Computed properties of PtCuAl2 (Cmme)

This crystal was built from IrCuAl2 (Cmme) by replacing Ir by Pt.

We optimised the atoms and lattice with plane-wave r2SCAN in our DFT code, keeping the symmetry. For comparison we relaxed it with the hybrid HSE06 (our DFT code), PBEsol (our DFT code) and the machine-learned potential PET-OMat-S.

Computing times, on virtual CPUs of a shared Intel Xeon server
Method | k-points | One run
r2SCAN (our DFT code) | 8×8×7 | 2.4 min on 1 CPU
r2SCAN (VASP) | 8×8×7 | not given
PBEsol (our DFT code) | 8×8×7 | 1.9 min on 1 CPU
r2SCAN+rVV10 (our DFT code) | 8×8×7 | 96 s on 1 CPU
HSEsol+SOC (our DFT code) | 7×7×6 | 6.7 min on 16 CPUs
HSE06 (our DFT code) | 7×7×6 | 3.5 min on 4 CPUs
PET-OMat-S | n/a | under 1 s on 1 CPU
One run is the wall time to compute the 8-atom cell from scratch, at fixed geometry with those k-points, plus any analysis of its bands, orbitals and charges, which differs between methods.

HSE06 tends to make a metal's bands too wide and its moments too large, so a GGA is often nearer to measurement. The density of states is a broadened average over interpolated bands, and can be 20% or more from the value at the Fermi level itself.

The crystal is orthorhombic (Cmme). Its primitive cell in extended XYZ format, in Å:
8
Lattice="2.709 -3.8315 0 2.709 3.8315 0 0 0 5.2956" pbc="T T T"
Al 4.063 0 2.648
Al 1.354 0 2.648
Al 2.709 1.916 4.224
Al 2.709 -1.916 1.072
Cu 4.063 0 0
Cu 1.354 0 0
Pt 2.709 1.916 1.491
Pt 2.709 -1.916 3.805

At 0 K, PBEsol finds no imaginary vibration at the zone centre.

Property | r2SCAN | HSE06 | PBEsol | PET-OMat-S
Formation energy (eV/atom) | −0.662 | −0.725 | −0.629 | −0.625
Volume per atom (Å³) | 13.74 | 13.84 | 13.67 | 14.05
Bulk modulus (GPa) | n/a | n/a | 167 | 148
Density of states at E_F (states/eV per atom) | 0.20 | 0.18 | 0.21 | n/a
Shear modulus (GPa) | n/a | n/a | 75 | 55
Debye temperature from elasticity (K) | n/a | n/a | 392 | 338
Highest phonon at Γ (cm⁻¹) | n/a | 401 | 407 | 391

It has no band gap in r2SCAN. It has none in HSEsol+SOC or HSE06 either.